Relaxed structures: Ba5Ga5Sn

One point defect at a time was put into Ba5Ga5Sn: Sn-on-Ga antisite (4-fold site); Ba interstitial. The perfect cell has 33 atoms. Its lattice was held, and the atoms relaxed.

A neutral Sn-on-Ga antisite (4-fold site) in Ba5Ga5Sn (P-6m2), 33-atom cell, relaxed in r2SCAN:
{"group": "Amm2", "cell": {"a": 11.003, "b": 17.992, "c": 10.388}, "sites": [["Ba", "2a", 0, 0, 0.9981], ["Ba", "4c", 0.2006, 0, 0.3373], ["Ba", "4c", 0.3296, 0, 0.6661], ["Ba", "4d", 0, 0.1683, 0.5013], ["Ba", "8f", 0.206, 0.1667, 0.8326], ["Ba", "8f", 0.3287, 0.1674, 0.1667], ["Ga", "4c", 0.3222, 0, 0.9895], ["Ga", "4e", 0.5, 0.0778, 0.4203], ["Ga", "4e", 0.5, 0.091, 0.9062], ["Ga", "4e", 0.5, 0.1673, 0.6812], ["Ga", "4e", 0.5, 0.2422, 0.9093], ["Ga", "8f", 0.3274, 0.1678, 0.5003], ["Sn", "2a", 0, 0, 0.6637], ["Sn", "2b", 0.5, 0, 0.1809], ["Sn", "4d", 0, 0.1655, 0.1684]]}

A neutral Sn-on-Ga antisite (4-fold site) in Ba5Ga5Sn (P-6m2), 33-atom cell, relaxed in PBEsol:
{"group": "Amm2", "cell": {"a": 10.784, "b": 17.738, "c": 10.241}, "sites": [["Ba", "2a", 0, 0, 0.9989], ["Ba", "4c", 0.2004, 0, 0.3372], ["Ba", "4c", 0.3297, 0, 0.6664], ["Ba", "4d", 0, 0.1679, 0.5009], ["Ba", "8f", 0.2043, 0.1667, 0.8326], ["Ba", "8f", 0.3288, 0.1674, 0.1666], ["Ga", "4c", 0.3164, 0, 0.9897], ["Ga", "4e", 0.5, 0.0781, 0.4204], ["Ga", "4e", 0.5, 0.0904, 0.907], ["Ga", "4e", 0.5, 0.1673, 0.6803], ["Ga", "4e", 0.5, 0.2426, 0.9099], ["Ga", "8f", 0.3223, 0.1677, 0.5001], ["Sn", "2a", 0, 0, 0.6646], ["Sn", "2b", 0.5, 0, 0.1795], ["Sn", "4d", 0, 0.1659, 0.168]]}

A neutral Ba interstitial in Ba5Ga5Sn (P-6m2), 33-atom cell, relaxed in r2SCAN:
{"group": "P-62m", "cell": {"a": 10.388, "c": 11.003}, "sites": [["Ba", "1a", 0, 0, 0], ["Ba", "2e", 0, 0, 0.294], ["Ba", "3f", 0, 0.3386, 0], ["Ba", "4h", "1/3", "2/3", 0.2024], ["Ba", "6i", 0, 0.6725, 0.3268], ["Ga", "3g", 0, 0.2082, 0.5], ["Ga", "6i", 0, 0.3537, 0.3153], ["Ga", "6k", 0.1793, 0.5207, 0.5], ["Sn", "3f", 0, 0.6645, 0]]}

A neutral Ba interstitial in Ba5Ga5Sn (P-6m2), 33-atom cell, relaxed in PBEsol:
{"group": "P-62m", "cell": {"a": 10.241, "c": 10.784}, "sites": [["Ba", "1a", 0, 0, 0], ["Ba", "2e", 0, 0, 0.2884], ["Ba", "3f", 0, 0.3369, 0], ["Ba", "4h", "1/3", "2/3", 0.2009], ["Ba", "6i", 0, 0.6719, 0.3266], ["Ga", "3g", 0, 0.2014, 0.5], ["Ga", "6i", 0, 0.351, 0.3116], ["Ga", "6k", 0.1787, 0.5192, 0.5], ["Sn", "3f", 0, 0.6634, 0]]}
